Crystal record: Zr2VS4Se2 (Cm)

Zr2VS4Se2 was built from Zr2TiS4Se2 (Cm; itself made from ZrS2 by substitution) by replacing Ti by V.

How was it computed?
Structure relaxed by r2SCAN+D3(BJ) in the program VASP. Also run on that structure: MVS (VASP). Relaxed separately: rev-vdW-DF2 (VASP).

Computing times, on virtual CPUs of a shared Intel Xeon server
Method | k-points | One run
r2SCAN+D3(BJ) (VASP) | 8×5×8 | not given
r2SCAN+D3(BJ) (GPAW) | 8×5×8 | 47 min on 8 CPUs
rev-vdW-DF2 (VASP) | 8×5×8 | not given
MVS (VASP) | 8×5×8 | not given
One run is the wall time to compute the 9-atom cell from scratch, at fixed geometry with those k-points, plus any analysis of its bands, orbitals and charges, which differs between methods.

r2SCAN+D3(BJ) tends to overstate a metal's moments. The formation energy's elemental references include the S8 molecule. MVS is the meta-GGA “made very simple”, a forerunner of SCAN. The density of states is a broadened average over interpolated bands, and can be 20% or more from the value at the Fermi level itself. The spins were started parallel, and another order may lie lower.

What does the calculation predict?
Property | Method and value
Formation energy (eV/atom) | r2SCAN+D3(BJ) gives −1.461, rev-vdW-DF2 gives −1.318
Spin moment per atom (μB) | r2SCAN+D3(BJ) gives 0.11, rev-vdW-DF2 gives 0.11, MVS gives 0.11
Volume per atom (Å³) | r2SCAN+D3(BJ) gives 21.69, rev-vdW-DF2 gives 21.37
Density of states at E_F (states/eV per atom) | r2SCAN+D3(BJ) gives 0.34, rev-vdW-DF2 gives 0.47, MVS gives 0.43

It has no band gap in r2SCAN+D3(BJ), and the states at the Fermi level are mainly V d. The hybrid HSE06+D3(BJ) in the program VASP has no result, as it failed a test of convergence.

Where are the atoms?
The crystal is monoclinic (Cm). Its primitive cell in extended XYZ format, in Å:
9
Lattice="0 3.5793 0 0.0038 0 5.839 9.3418 -1.7896 0.0062" pbc="T T T"
S 0.892 1.79 4.487
S 5.194 1.79 1.407
S 7.389 1.79 4.367
S 4.136 0 4.334
V 0.02 0 5.786
Se 8.396 0 1.534
Se 1.965 0 1.58
Zr 6.295 0 5.773
Zr 3.103 1.79 5.791